Relaxed structures: PbCdSn2Se4

One point defect at a time was put into PbCdSn2Se4: Se vacancy (next to 1 Cd, 2 Pb and 3 Sn); Pb-on-Se antisite (next to 2 Cd, 1 Pb and 3 Sn); Cu interstitial. The perfect cell has 32 atoms. Its lattice was held, and the atoms relaxed.

PbCdSn2Se4 (P-1), relaxed in r2SCAN:
{"group": "P-1", "cell": {"a": 4.246, "b": 7.293, "c": 7.408, "alpha": 100.05, "beta": 90.0, "gamma": 106.92}, "sites": [["Cd", "1f", 0.5, 0, 0.5], ["Pb", "1a", 0, 0, 0], ["Se", "2i", 0.1196, 0.2389, 0.3906], ["Se", "2i", 0.3762, 0.7526, 0.1469], ["Sn", "2i", 0.2454, 0.4922, 0.7403]]}

PbCdSn2Se4 (P-1), relaxed in PBEsol:
{"group": "P-1", "cell": {"a": 4.197, "b": 7.198, "c": 7.288, "alpha": 99.58, "beta": 90.0, "gamma": 106.95}, "sites": [["Cd", "1f", 0.5, 0, 0.5], ["Pb", "1a", 0, 0, 0], ["Se", "2i", 0.1181, 0.2355, 0.3898], ["Se", "2i", 0.373, 0.7463, 0.1408], ["Sn", "2i", 0.2505, 0.5022, 0.7454]]}

A neutral Se vacancy (next to 1 Cd, 2 Pb and 3 Sn) in PbCdSn2Se4 (P-1), 32-atom cell, relaxed in r2SCAN:
31
Lattice="-6.9767 -6.3691 0.0404 -5.6681 2.123 -7.2516 8.2853 -2.123 -7.3324" pbc="T T T"
Se 0.697 -2.235 -13.6
Sn -1.204 -4.197 -12.857
Se -2.991 -2.306 -11.749
Se -3.225 -6.463 -11.646
Cd 1.912 -2.097 -10.984
Cd -4.957 -4.28 -10.894
Se 0.234 -4.155 -10.05
Se 0.189 -0.083 -9.991
Sn -1.93 -6.35 -9.17
Sn -1.736 -2.221 -9.219
Sn -8.955 -4.375 -8.982
Se -3.801 -4.266 -8.392
Se -3.809 -0.026 -8.216
Se 3.237 -1.983 -8.11
Pb -5.646 -6.313 -7.271
Pb 1.322 -4.252 -7.342
Pb -5.755 -2.32 -7.014
Se -0.593 -6.312 -6.063
Se -0.58 -2.157 -6.146
Sn -2.536 0.029 -5.46
Sn 4.442 -2.053 -5.398
Sn -2.361 -4.202 -5.336
Cd -6.924 -4.178 -4.577
Se -4.325 -1.799 -4.492
Se -4.418 -6.57 -4.198
Cd 0.593 -2.059 -3.586
Se -1.15 -4.108 -2.819
Se -1.184 0.034 -2.792
Sn -3.018 -2.11 -1.878
Se -4.985 -4.279 -0.896
Pb -6.962 -6.342 -0.023

A neutral Se vacancy (next to 1 Cd, 2 Pb and 3 Sn) in PbCdSn2Se4 (P-1), 32-atom cell, relaxed in PBEsol:
31
Lattice="-6.8857 -6.2955 0.0086 -5.6267 2.0985 -7.1698 8.1446 -2.0985 -7.1869" pbc="T T T"
Se 0.617 -2.137 -13.353
Sn -1.247 -4.194 -12.617
Se -3.231 -6.319 -11.519
Se -3.088 -2.262 -11.541
Cd 1.862 -2.067 -10.779
Cd -4.988 -4.216 -10.725
Se 0.19 -4.171 -9.918
Se 0.157 -0.019 -9.86
Sn -1.83 -6.278 -9.014
Sn -1.774 -2.181 -9.015
Sn -8.772 -4.227 -8.949
Se -3.783 -0.074 -8.174
Se -3.701 -4.201 -8.147
Se 3.169 -2.012 -8.051
Pb 1.281 -4.215 -7.206
Pb -5.639 -6.229 -7.104
Pb -5.693 -2.215 -7.058
Se -0.656 -6.284 -6.085
Se -0.604 -2.104 -6.071
Sn -2.531 0.008 -5.374
Sn -2.478 -4.2 -5.309
Sn 4.357 -2.062 -5.317
Cd -6.842 -4.162 -4.569
Se -4.342 -1.867 -4.411
Se -4.408 -6.376 -4.223
Cd 0.604 -2.105 -3.545
Se -1.151 -4.19 -2.757
Se -1.147 0.051 -2.798
Sn -3.057 -2.045 -1.814
Se -4.894 -4.195 -0.902
Pb -6.861 -6.281 -0.019

A neutral Pb-on-Se antisite (next to 2 Cd, 1 Pb and 3 Sn) in PbCdSn2Se4 (P-1), 32-atom cell, relaxed in r2SCAN:
32
Lattice="-6.9767 -6.3691 0.0404 -5.6681 2.123 -7.2516 8.2853 -2.123 -7.3324" pbc="T T T"
Se 0.623 -2.175 -13.609
Sn -1.187 -4.321 -12.715
Se -3.124 -2 -11.779
Pb -3.402 -6.339 -11.624
Cd 1.902 -2.248 -10.975
Cd -5.072 -4.1 -10.873
Se 0.226 -4.251 -10.18
Se 0.05 -0.009 -10.012
Sn -8.822 -4.303 -9.155
Sn -1.827 -2.056 -9.177
Sn -1.854 -6.353 -8.976
Se 3.354 -2.104 -8.255
Se -3.663 -0.037 -8.285
Se -3.702 -4.278 -8.153
Pb -5.664 -6.366 -7.262
Pb 1.303 -4.246 -7.304
Pb -5.664 -2.118 -7.246
Se -0.573 -6.397 -6.5
Se -7.581 -4.255 -6.168
Se -0.707 -2.067 -6.209
Sn 4.436 -2.188 -5.463
Sn -2.544 -4.161 -5.432
Sn -2.513 0.069 -5.411
Se -4.419 -2.235 -4.454
Se -4.516 -6.413 -4.382
Cd 0.633 -2.093 -3.665
Cd -6.298 -4.279 -3.606
Se -1.059 -4.24 -2.819
Se -1.132 0.014 -2.805
Sn -3.202 -2.135 -1.809
Se -5.06 -4.2 -1.001
Pb -0.003 -0.022 -0.102

A neutral Pb-on-Se antisite (next to 2 Cd, 1 Pb and 3 Sn) in PbCdSn2Se4 (P-1), 32-atom cell, relaxed in PBEsol:
32
Lattice="-6.8857 -6.2955 0.0086 -5.6267 2.0985 -7.1698 8.1446 -2.0985 -7.1869" pbc="T T T"
Se 0.554 -2.138 -13.397
Sn -1.293 -4.252 -12.579
Se -3.17 -2.011 -11.595
Pb -3.421 -6.281 -11.443
Cd 1.809 -2.247 -10.779
Cd -5.078 -4.04 -10.727
Se 0.142 -4.237 -10.006
Se 0.045 0.005 -9.903
Sn -8.709 -4.225 -9.017
Sn -1.805 -2.069 -9.019
Sn -1.801 -6.276 -8.87
Se -3.652 -0.038 -8.167
Se -3.668 -4.202 -8.083
Se 3.25 -2.081 -8.136
Pb 1.27 -4.175 -7.171
Pb 1.271 -0.004 -7.196
Pb -5.612 -2.095 -7.149
Se -0.612 -6.329 -6.324
Se -7.545 -4.199 -6.168
Se -0.711 -2.047 -6.153
Sn -2.539 -4.163 -5.377
Sn 4.351 -2.133 -5.367
Sn -2.554 0.055 -5.359
Se -4.474 -6.307 -4.369
Se -4.407 -2.192 -4.398
Cd -6.239 -4.227 -3.612
Cd 0.633 -2.072 -3.614
Se -1.099 -4.16 -2.77
Se -1.116 0.009 -2.773
Sn -3.125 -2.097 -1.79
Se -4.972 -4.169 -1.001
Pb 0.02 -0.034 -0.087

A neutral Cu interstitial in PbCdSn2Se4 (P-1), 32-atom cell, relaxed in r2SCAN:
33
Lattice="-6.9767 -6.3691 0.0404 -5.6681 2.123 -7.2516 8.2853 -2.123 -7.3324" pbc="T T T"
Se 0.64 -2.151 -13.565
Sn -1.254 -4.207 -12.645
Se -3.35 -6.337 -11.686
Se -3.267 -2.165 -11.688
Cd 1.864 -2.11 -10.979
Cd -5.142 -4.279 -10.881
Cu -2.64 0.021 -10.661
Se -0.006 -0.018 -10.161
Se 0.136 -4.258 -10.133
Sn -1.975 -6.353 -9.198
Sn -1.884 -2.3 -9.067
Sn -8.854 -4.087 -8.946
Se 3.191 -2.121 -8.399
Se -3.812 -4.295 -8.286
Se -3.728 -0.004 -8.327
Pb 1.261 -4.211 -7.262
Pb -5.68 -2.129 -7.263
Pb 1.184 -0.024 -7.288
Se -0.662 -6.346 -6.262
Se -7.686 -4.257 -6.222
Se -0.743 -2.115 -6.242
Sn 4.583 -2.128 -5.704
Sn -2.605 -4.322 -5.375
Sn -2.569 0.014 -5.437
Se -4.605 -6.329 -4.432
Se -4.619 -2.159 -4.405
Cd 0.316 -2.105 -3.659
Cd -6.384 -4.246 -3.568
Se -1.218 0.046 -2.858
Se -1.185 -4.273 -2.834
Sn -3.289 -2.09 -1.907
Se -5.093 -4.2 -0.964
Pb -0.022 0.003 -0.04

A neutral Cu interstitial in PbCdSn2Se4 (P-1), 32-atom cell, relaxed in PBEsol:
33
Lattice="-6.8857 -6.2955 0.0086 -5.6267 2.0985 -7.1698 8.1446 -2.0985 -7.1869" pbc="T T T"
Se 0.546 -2.131 -13.406
Sn -1.343 -4.18 -12.494
Se -3.366 -6.262 -11.534
Se -3.297 -2.127 -11.539
Cd -5.129 -4.217 -10.757
Cd 1.783 -2.088 -10.833
Cu -2.623 0.007 -10.438
Se 0.114 -4.215 -9.981
Se -0.035 -0.016 -10.008
Sn -1.919 -6.275 -9.038
Sn -1.863 -2.282 -8.928
Sn -8.737 -4.044 -8.846
Se 3.118 -2.086 -8.256
Se -3.79 -4.253 -8.164
Se -3.707 -0.01 -8.163
Pb 1.21 -4.154 -7.164
Pb -5.649 -2.113 -7.175
Pb 8.114 -2.095 -7.215
Pb 1.134 -0.028 -7.194
Se -0.707 -6.26 -6.21
Se -7.624 -4.202 -6.153
Se -0.792 -2.099 -6.17
Sn 4.413 -2.099 -5.628
Sn -2.627 0.02 -5.363
Sn -2.637 -4.247 -5.338
Se -4.576 -6.291 -4.389
Se -4.582 -2.125 -4.371
Cd 0.328 -2.072 -3.637
Cd -6.296 -4.206 -3.539
Se -1.178 -4.201 -2.797
Se -1.203 0.043 -2.804
Sn -3.179 -2.075 -1.865
Se -5.01 -4.149 -0.948
